Relaxed structures: PtIn2

In PtIn2, one In atom in 16 was replaced by Si, Hf or Ta. All runs used one cell of 24 atoms, in which the atoms and the lattice relaxed.

Si substituting for In in PtIn2 (Fm-3m), 1 in 16, relaxed in r2SCAN (our DFT code):
{"group": "F-43m", "cell": {"a": 12.736}, "sites": [["In", "4b", 0, 0, 0.5], ["In", "4c", 0.25, 0.25, 0.25], ["In", "4d", 0.25, 0.25, 0.75], ["In", "24f", 0, 0, 0.2513], ["In", "24g", 0.003, 0.25, 0.25], ["Pt", "16e", 0.1153, 0.1153, 0.1153], ["Pt", "16e", 0.1253, 0.1253, 0.6253], ["Si", "4a", 0, 0, 0]]}

Si substituting for In in PtIn2 (Fm-3m), 1 in 16, relaxed in PBEsol (our DFT code):
{"group": "F-43m", "cell": {"a": 12.674}, "sites": [["In", "4b", 0, 0, 0.5], ["In", "4c", 0.25, 0.25, 0.25], ["In", "4d", 0.25, 0.25, 0.75], ["In", "24f", 0, 0, 0.2516], ["In", "24g", 0.0032, 0.25, 0.25], ["Pt", "16e", 0.1152, 0.1152, 0.1152], ["Pt", "16e", 0.1254, 0.1254, 0.6254], ["Si", "4a", 0, 0, 0]]}

Si substituting for In in PtIn2 (Fm-3m), 1 in 16, relaxed in SG4 (VASP):
{"group": "F-43m", "cell": {"a": 12.665}, "sites": [["In", "4b", 0, 0, 0.5], ["In", "4c", 0.25, 0.25, 0.25], ["In", "4d", 0.25, 0.25, 0.75], ["In", "24f", 0, 0, 0.2515], ["In", "24g", 0.0032, 0.25, 0.25], ["Pt", "16e", 0.1153, 0.1153, 0.1153], ["Pt", "16e", 0.1254, 0.1254, 0.6254], ["Si", "4a", 0, 0, 0]]}

Si substituting for In in PtIn2 (Fm-3m), 1 in 16, relaxed in r2SCAN+SOC (our DFT code):
{"group": "F-43m", "cell": {"a": 12.725}, "sites": [["In", "4b", 0, 0, 0.5], ["In", "4c", 0.25, 0.25, 0.25], ["In", "4d", 0.25, 0.25, 0.75], ["In", "24f", 0, 0, 0.2514], ["In", "24g", 0.0027, 0.25, 0.25], ["Pt", "16e", 0.1155, 0.1155, 0.1155], ["Pt", "16e", 0.1253, 0.1253, 0.6253], ["Si", "4a", 0, 0, 0]]}

Si substituting for In in PtIn2 (Fm-3m), 1 in 16, relaxed in HSE06 (our DFT code):
{"group": "F-43m", "cell": {"a": 12.734}, "sites": [["In", "4b", 0, 0, 0.5], ["In", "4c", 0.25, 0.25, 0.25], ["In", "4d", 0.25, 0.25, 0.75], ["In", "24f", 0, 0, 0.2509], ["In", "24g", 0.003, 0.25, 0.25], ["Pt", "16e", 0.1154, 0.1154, 0.1154], ["Pt", "16e", 0.1253, 0.1253, 0.6253], ["Si", "4a", 0, 0, 0]]}

Hf substituting for In in PtIn2 (Fm-3m), 1 in 16, relaxed in r2SCAN (our DFT code):
{"group": "F-43m", "cell": {"a": 12.818}, "sites": [["Hf", "4a", 0, 0, 0], ["In", "4b", 0, 0, 0.5], ["In", "4c", 0.25, 0.25, 0.25], ["In", "4d", 0.25, 0.25, 0.75], ["In", "24f", 0, 0, 0.2525], ["In", "24g", 0.0004, 0.25, 0.25], ["Pt", "16e", 0.121, 0.121, 0.121], ["Pt", "16e", 0.1251, 0.1251, 0.6251]]}

Hf substituting for In in PtIn2 (Fm-3m), 1 in 16, relaxed in PBEsol (our DFT code):
{"group": "F-43m", "cell": {"a": 12.753}, "sites": [["Hf", "4a", 0, 0, 0], ["In", "4b", 0, 0, 0.5], ["In", "4c", 0.25, 0.25, 0.25], ["In", "4d", 0.25, 0.25, 0.75], ["In", "24f", 0, 0, 0.2523], ["In", "24g", 0.0003, 0.25, 0.25], ["Pt", "16e", 0.1212, 0.1212, 0.1212], ["Pt", "16e", 0.1251, 0.1251, 0.6251]]}

Hf substituting for In in PtIn2 (Fm-3m), 1 in 16, relaxed in SG4 (VASP):
{"group": "F-43m", "cell": {"a": 12.741}, "sites": [["Hf", "4a", 0, 0, 0], ["In", "4b", 0, 0, 0.5], ["In", "4c", 0.25, 0.25, 0.25], ["In", "4d", 0.25, 0.25, 0.75], ["In", "24f", 0, 0, 0.2524], ["In", "24g", 0.0003, 0.25, 0.25], ["Pt", "16e", 0.1212, 0.1212, 0.1212], ["Pt", "16e", 0.1251, 0.1251, 0.6251]]}

Hf substituting for In in PtIn2 (Fm-3m), 1 in 16, relaxed in r2SCAN+SOC (our DFT code):
{"group": "F-43m", "cell": {"a": 12.801}, "sites": [["Hf", "4a", 0, 0, 0], ["In", "4b", 0, 0, 0.5], ["In", "4c", 0.25, 0.25, 0.25], ["In", "4d", 0.25, 0.25, 0.75], ["In", "24f", 0, 0, 0.2522], ["In", "24g", 0.0004, 0.25, 0.25], ["Pt", "16e", 0.1213, 0.1213, 0.1213], ["Pt", "16e", 0.125, 0.125, 0.625]]}

Hf substituting for In in PtIn2 (Fm-3m), 1 in 16, relaxed in HSE06 (our DFT code):
{"group": "F-43m", "cell": {"a": 12.821}, "sites": [["Hf", "4a", 0, 0, 0], ["In", "4b", 0, 0, 0.5], ["In", "4c", 0.25, 0.25, 0.25], ["In", "4d", 0.25, 0.25, 0.75], ["In", "24f", 0, 0, 0.2527], ["In", "24g", 0.0002, 0.25, 0.25], ["Pt", "16e", 0.1211, 0.1211, 0.1211], ["Pt", "16e", 0.1251, 0.1251, 0.6251]]}

Ta substituting for In in PtIn2 (Fm-3m), 1 in 16, relaxed in r2SCAN (our DFT code):
{"group": "F-43m", "cell": {"a": 12.794}, "sites": [["In", "4b", 0, 0, 0.5], ["In", "4c", 0.25, 0.25, 0.25], ["In", "4d", 0.25, 0.25, 0.75], ["In", "24f", 0, 0, 0.2522], ["In", "24g", 0.0029, 0.25, 0.25], ["Pt", "16e", 0.1175, 0.1175, 0.1175], ["Pt", "16e", 0.1252, 0.1252, 0.6252], ["Ta", "4a", 0, 0, 0]]}

Ta substituting for In in PtIn2 (Fm-3m), 1 in 16, relaxed in PBEsol (our DFT code):
{"group": "F-43m", "cell": {"a": 12.729}, "sites": [["In", "4b", 0, 0, 0.5], ["In", "4c", 0.25, 0.25, 0.25], ["In", "4d", 0.25, 0.25, 0.75], ["In", "24f", 0, 0, 0.2521], ["In", "24g", 0.0026, 0.25, 0.25], ["Pt", "16e", 0.1179, 0.1179, 0.1179], ["Pt", "16e", 0.1252, 0.1252, 0.6252], ["Ta", "4a", 0, 0, 0]]}

Ta substituting for In in PtIn2 (Fm-3m), 1 in 16, relaxed in SG4 (VASP):
{"group": "F-43m", "cell": {"a": 12.719}, "sites": [["In", "4b", 0, 0, 0.5], ["In", "4c", 0.25, 0.25, 0.25], ["In", "4d", 0.25, 0.25, 0.75], ["In", "24f", 0, 0, 0.2521], ["In", "24g", 0.0026, 0.25, 0.25], ["Pt", "16e", 0.1181, 0.1181, 0.1181], ["Pt", "16e", 0.1252, 0.1252, 0.6252], ["Ta", "4a", 0, 0, 0]]}

Ta substituting for In in PtIn2 (Fm-3m), 1 in 16, relaxed in r2SCAN+SOC (our DFT code):
{"group": "F-43m", "cell": {"a": 12.778}, "sites": [["In", "4b", 0, 0, 0.5], ["In", "4c", 0.25, 0.25, 0.25], ["In", "4d", 0.25, 0.25, 0.75], ["In", "24f", 0, 0, 0.2521], ["In", "24g", 0.0027, 0.25, 0.25], ["Pt", "16e", 0.1177, 0.1177, 0.1177], ["Pt", "16e", 0.125, 0.125, 0.625], ["Ta", "4a", 0, 0, 0]]}

Ta substituting for In in PtIn2 (Fm-3m), 1 in 16, relaxed in HSE06 (our DFT code):
{"group": "F-43m", "cell": {"a": 12.793}, "sites": [["In", "4b", 0, 0, 0.5], ["In", "4c", 0.25, 0.25, 0.25], ["In", "4d", 0.25, 0.25, 0.75], ["In", "24f", 0, 0, 0.2522], ["In", "24g", 0.003, 0.25, 0.25], ["Pt", "16e", 0.1173, 0.1173, 0.1173], ["Pt", "16e", 0.1252, 0.1252, 0.6252], ["Ta", "4a", 0, 0, 0]]}
